Relaxed structures: TaNbMo2

In TaNbMo2, every Ta atom was replaced by Ti or W. Each began in the structure of TaNbMo2, and the atoms and the lattice relaxed within its symmetry.

TaNbMo2 (P2/m), relaxed in r2SCAN (our DFT code):
{"group": "P2/m", "cell": {"a": 2.827, "b": 4.472, "c": 5.344, "beta": 99.3}, "sites": [["Mo", "2m", 0.2458, 0, 0.2494], ["Nb", "1f", 0, 0.5, 0.5], ["Ta", "1e", 0.5, 0.5, 0]]}

TiNbMo2 (P2/m), relaxed in PBE (VASP):
{"group": "P2/m", "cell": {"a": 2.828, "b": 4.443, "c": 5.311, "beta": 99.6}, "sites": [["Mo", "2m", 0.2412, 0, 0.2461], ["Nb", "1f", 0, 0.5, 0.5], ["Ti", "1e", 0.5, 0.5, 0]]}

TiNbMo2 (P2/m), relaxed in r2SCAN (our DFT code):
{"group": "P2/m", "cell": {"a": 2.822, "b": 4.397, "c": 5.313, "beta": 99.3}, "sites": [["Mo", "2m", 0.2395, 0, 0.2467], ["Nb", "1f", 0, 0.5, 0.5], ["Ti", "1e", 0.5, 0.5, 0]]}

WNbMo2 (P2/m), relaxed in r2SCAN (our DFT code):
{"group": "P2/m", "cell": {"a": 2.762, "b": 4.49, "c": 5.304, "beta": 99.75}, "sites": [["Mo", "2m", 0.2501, 0, 0.2472], ["Nb", "1f", 0, 0.5, 0.5], ["W", "1e", 0.5, 0.5, 0]]}

WNbMo2 (P2/m), held on the lattice of TaNbMo2, relaxed in PBE (VASP):
{"group": "P2/m", "cell": {"a": 2.829, "b": 4.509, "c": 5.37, "beta": 99.47}, "sites": [["Mo", "2m", 0.2505, 0, 0.2459], ["Nb", "1f", 0, 0.5, 0.5], ["W", "1e", 0.5, 0.5, 0]]}

WNbMo2 (P2/m), held on the lattice of TaNbMo2, relaxed in r2SCAN (our DFT code):
{"group": "P2/m", "cell": {"a": 2.827, "b": 4.472, "c": 5.344, "beta": 99.3}, "sites": [["Mo", "2m", 0.2506, 0, 0.2468], ["Nb", "1f", 0, 0.5, 0.5], ["W", "1e", 0.5, 0.5, 0]]}
